Relaxed structures: Co5Sn7

In Co5Sn7, one Co atom in 15 (9-fold site) was replaced by Fe or Ru. All runs used one cell of 36 atoms, in which the atoms and the lattice relaxed.

Co5Sn7 (I4mm), relaxed in r2SCAN:
{"group": "I4mm", "cell": {"a": 8.213, "c": 6.201}, "sites": [["Co", "2a", 0, 0, 0.0002], ["Co", "8d", 0, 0.2357, 0.6942], ["Sn", "2a", 0, 0, 0.4083], ["Sn", "4b", 0, 0.5, 0.4239], ["Sn", "8c", 0.2146, 0.2146, 0.0182]]}

Co5Sn7 (I4mm), relaxed in PBEsol:
{"group": "I4mm", "cell": {"a": 8.176, "c": 6.168}, "sites": [["Co", "2a", 0, 0, 0.9979], ["Co", "8d", 0, 0.2344, 0.6943], ["Sn", "2a", 0, 0, 0.4067], ["Sn", "4b", 0, 0.5, 0.4192], ["Sn", "8c", 0.2144, 0.2144, 0.0215]]}

Co5Sn7 (I4mm), relaxed in r2SCAN+rVV10:
{"group": "I4mm", "cell": {"a": 8.182, "c": 6.175}, "sites": [["Co", "2a", 0, 0, 0.9994], ["Co", "8d", 0, 0.2355, 0.6942], ["Sn", "2a", 0, 0, 0.4076], ["Sn", "4b", 0, 0.5, 0.4237], ["Sn", "8c", 0.2147, 0.2147, 0.0187]]}

Co5Sn7 (I4mm), relaxed in HSE06:
{"group": "I4mm", "cell": {"a": 8.156, "c": 6.18}, "sites": [["Co", "2a", 0, 0, 0.001], ["Co", "8d", 0, 0.2371, 0.6931], ["Sn", "2a", 0, 0, 0.4093], ["Sn", "4b", 0, 0.5, 0.4215], ["Sn", "8c", 0.2137, 0.2137, 0.0201]]}

Fe substituting for Co (9-fold site) in Co5Sn7 (I4mm), 1 in 15, relaxed in r2SCAN:
{"group": "I4mm", "cell": {"a": 8.218, "c": 18.589}, "sites": [["Co", "2a", 0, 0, 0.3332], ["Co", "2a", 0, 0, 0.9998], ["Co", "8d", 0, 0.2347, 0.4354], ["Co", "8d", 0, 0.2353, 0.1016], ["Co", "8d", 0, 0.2359, 0.7689], ["Fe", "2a", 0, 0, 0.6694], ["Sn", "2a", 0, 0, 0.197], ["Sn", "2a", 0, 0, 0.5323], ["Sn", "2a", 0, 0, 0.8638], ["Sn", "4b", 0, 0.5, 0.0256], ["Sn", "4b", 0, 0.5, 0.1922], ["Sn", "4b", 0, 0.5, 0.3592], ["Sn", "8c", 0.2142, 0.2142, 0.6596], ["Sn", "8c", 0.2145, 0.2145, 0.3268], ["Sn", "8c", 0.2146, 0.2146, 0.9937]]}

Fe substituting for Co (9-fold site) in Co5Sn7 (I4mm), 1 in 15, relaxed in PBEsol:
{"group": "I4mm", "cell": {"a": 8.181, "c": 18.489}, "sites": [["Co", "2a", 0, 0, 0.0006], ["Co", "2a", 0, 0, 0.334], ["Co", "8d", 0, 0.2334, 0.4354], ["Co", "8d", 0, 0.234, 0.1016], ["Co", "8d", 0, 0.2345, 0.7689], ["Fe", "2a", 0, 0, 0.6703], ["Sn", "2a", 0, 0, 0.1975], ["Sn", "2a", 0, 0, 0.5327], ["Sn", "2a", 0, 0, 0.8644], ["Sn", "4b", 0, 0.5, 0.0272], ["Sn", "4b", 0, 0.5, 0.1938], ["Sn", "4b", 0, 0.5, 0.3607], ["Sn", "8c", 0.2141, 0.2141, 0.6585], ["Sn", "8c", 0.2143, 0.2143, 0.3257], ["Sn", "8c", 0.2144, 0.2144, 0.9926]]}

Fe substituting for Co (9-fold site) in Co5Sn7 (I4mm), 1 in 15, relaxed in r2SCAN+rVV10:
{"group": "I4mm", "cell": {"a": 8.187, "c": 18.512}, "sites": [["Co", "2a", 0, 0, 0.0001], ["Co", "2a", 0, 0, 0.3334], ["Co", "8d", 0, 0.2344, 0.4354], ["Co", "8d", 0, 0.235, 0.1016], ["Co", "8d", 0, 0.2356, 0.7689], ["Fe", "2a", 0, 0, 0.6696], ["Sn", "2a", 0, 0, 0.1972], ["Sn", "2a", 0, 0, 0.5325], ["Sn", "2a", 0, 0, 0.8641], ["Sn", "4b", 0, 0.5, 0.0257], ["Sn", "4b", 0, 0.5, 0.1923], ["Sn", "4b", 0, 0.5, 0.3593], ["Sn", "8c", 0.2143, 0.2143, 0.6595], ["Sn", "8c", 0.2146, 0.2146, 0.3266], ["Sn", "8c", 0.2147, 0.2147, 0.9935]]}

Fe substituting for Co (9-fold site) in Co5Sn7 (I4mm), 1 in 15, relaxed in HSE06:
{"group": "I4mm", "cell": {"a": 8.164, "c": 18.509}, "sites": [["Co", "2a", 0, 0, 0.3333], ["Co", "2a", 0, 0, 0.9996], ["Co", "8d", 0, 0.2365, 0.4359], ["Co", "8d", 0, 0.2368, 0.102], ["Co", "8d", 0, 0.2374, 0.7694], ["Fe", "2a", 0, 0, 0.6693], ["Sn", "2a", 0, 0, 0.1966], ["Sn", "2a", 0, 0, 0.5321], ["Sn", "2a", 0, 0, 0.8634], ["Sn", "4b", 0, 0.5, 0.0264], ["Sn", "4b", 0, 0.5, 0.1931], ["Sn", "4b", 0, 0.5, 0.3602], ["Sn", "8c", 0.2133, 0.2133, 0.6589], ["Sn", "8c", 0.2134, 0.2134, 0.9929], ["Sn", "8c", 0.2136, 0.2136, 0.3259]]}

Ru substituting for Co (9-fold site) in Co5Sn7 (I4mm), 1 in 15, relaxed in r2SCAN:
{"group": "I4mm", "cell": {"a": 8.251, "c": 18.631}, "sites": [["Co", "2a", 0, 0, 0.3333], ["Co", "2a", 0, 0, 0.9994], ["Co", "8d", 0, 0.2339, 0.1007], ["Co", "8d", 0, 0.2354, 0.4352], ["Co", "8d", 0, 0.2392, 0.7702], ["Ru", "2a", 0, 0, 0.6698], ["Sn", "2a", 0, 0, 0.197], ["Sn", "2a", 0, 0, 0.5294], ["Sn", "2a", 0, 0, 0.8632], ["Sn", "4b", 0, 0.5, 0.0254], ["Sn", "4b", 0, 0.5, 0.192], ["Sn", "4b", 0, 0.5, 0.3593], ["Sn", "8c", 0.2143, 0.2143, 0.3274], ["Sn", "8c", 0.2145, 0.2145, 0.9934], ["Sn", "8c", 0.2199, 0.2199, 0.6602]]}

Ru substituting for Co (9-fold site) in Co5Sn7 (I4mm), 1 in 15, relaxed in PBEsol:
{"group": "I4mm", "cell": {"a": 8.214, "c": 18.534}, "sites": [["Co", "2a", 0, 0, 0.334], ["Co", "2a", 0, 0, 0], ["Co", "8d", 0, 0.2324, 0.1005], ["Co", "8d", 0, 0.2341, 0.4351], ["Co", "8d", 0, 0.2378, 0.7703], ["Ru", "2a", 0, 0, 0.6708], ["Sn", "2a", 0, 0, 0.1975], ["Sn", "2a", 0, 0, 0.53], ["Sn", "2a", 0, 0, 0.8638], ["Sn", "4b", 0, 0.5, 0.0271], ["Sn", "4b", 0, 0.5, 0.1937], ["Sn", "4b", 0, 0.5, 0.3609], ["Sn", "8c", 0.214, 0.214, 0.3263], ["Sn", "8c", 0.2143, 0.2143, 0.9922], ["Sn", "8c", 0.2198, 0.2198, 0.6591]]}

Ru substituting for Co (9-fold site) in Co5Sn7 (I4mm), 1 in 15, relaxed in r2SCAN+rVV10:
{"group": "I4mm", "cell": {"a": 8.22, "c": 18.556}, "sites": [["Co", "2a", 0, 0, 0.3335], ["Co", "2a", 0, 0, 0.9996], ["Co", "8d", 0, 0.2337, 0.1007], ["Co", "8d", 0, 0.2352, 0.4351], ["Co", "8d", 0, 0.239, 0.7702], ["Ru", "2a", 0, 0, 0.6699], ["Sn", "2a", 0, 0, 0.1972], ["Sn", "2a", 0, 0, 0.5296], ["Sn", "2a", 0, 0, 0.8635], ["Sn", "4b", 0, 0.5, 0.0255], ["Sn", "4b", 0, 0.5, 0.1921], ["Sn", "4b", 0, 0.5, 0.3593], ["Sn", "8c", 0.2144, 0.2144, 0.3272], ["Sn", "8c", 0.2146, 0.2146, 0.9933], ["Sn", "8c", 0.2201, 0.2201, 0.6602]]}

Ru substituting for Co (9-fold site) in Co5Sn7 (I4mm), 1 in 15, relaxed in HSE06:
{"group": "I4mm", "cell": {"a": 8.202, "c": 18.539}, "sites": [["Co", "2a", 0, 0, 0.333], ["Co", "2a", 0, 0, 0.9993], ["Co", "8d", 0, 0.2355, 0.1011], ["Co", "8d", 0, 0.2372, 0.4357], ["Co", "8d", 0, 0.2407, 0.7707], ["Ru", "2a", 0, 0, 0.6698], ["Sn", "2a", 0, 0, 0.1965], ["Sn", "2a", 0, 0, 0.529], ["Sn", "2a", 0, 0, 0.8628], ["Sn", "4b", 0, 0.5, 0.0262], ["Sn", "4b", 0, 0.5, 0.1929], ["Sn", "4b", 0, 0.5, 0.3603], ["Sn", "8c", 0.2133, 0.2133, 0.3266], ["Sn", "8c", 0.2135, 0.2135, 0.9927], ["Sn", "8c", 0.2191, 0.2191, 0.6593]]}
